Monoclinic TiV3Pd4Si4 from first principles

TiV3Pd4Si4 was derived from TiV3Co4Si4 (Pm; itself made from VCoSi by substitution) by replacing Co by Pd.

We optimised the atoms and lattice with plane-wave PBEsol in VASP, keeping the symmetry. We then ran LDA (Quantum ESPRESSO) on the result. For comparison we relaxed it with the machine-learned potential SevenNet-l3i5.

Computing times, on virtual CPUs of a shared server
Method | k-points | One run
PBEsol (VASP) | 5×8×4 | not given
LDA (Quantum ESPRESSO) | 5×8×4 | 18 min on 16 CPUs
SevenNet-l3i5 | n/a | under 1 s on 1 CPU
One run is the wall time to compute the 12-atom cell from scratch, at fixed geometry with those k-points, plus any analysis of its bands, orbitals and charges, which differs between methods.

The density of states is a broadened average over interpolated bands, and can be 20% or more from the value at the Fermi level itself. The spins were started parallel, and another order may lie lower.

data_TiV3Pd4Si4
_symmetry_space_group_name_H-M 'Pm'
_symmetry_Int_Tables_number 6
_cell_length_a 6.12
_cell_length_b 3.735
_cell_length_c 7.267
_cell_angle_alpha 90
_cell_angle_beta 90.27
_cell_angle_gamma 90
loop_
_atom_site_label
_atom_site_fract_x
_atom_site_fract_y
_atom_site_fract_z
Si1 0.7485 0 0.3752
Si2 0.2541 0 0.1321
Si3 0.2582 0.5 0.6202
Si4 0.7408 0.5 0.8745
Ti1 0.0309 0 0.8246
V1 0.4697 0.5 0.3247
V2 0.9688 0.5 0.1729
V3 0.5324 0 0.6729
Pd1 0.6478 0 0.0629
Pd2 0.1464 0 0.4398
Pd3 0.853 0.5 0.5623
Pd4 0.3494 0.5 0.938

Property | Method and value
Formation energy (eV/atom) | PBEsol gives −0.648, SevenNet-l3i5 gives −0.591
Spin moment per atom (μB) | PBEsol gives 0.18, LDA gives 0.00
Volume per atom (Å³) | PBEsol gives 13.84, SevenNet-l3i5 gives 14.34
Bulk modulus (GPa) | SevenNet-l3i5 gives 177
Density of states within 0.4 eV of E_F (states/eV per atom) | PBEsol gives 0.71, LDA gives 0.79

It has no band gap in PBEsol, and the states at the Fermi level are mainly V d.

At 0 K, SevenNet-l3i5 finds no imaginary vibration in a supercell of 48 atoms.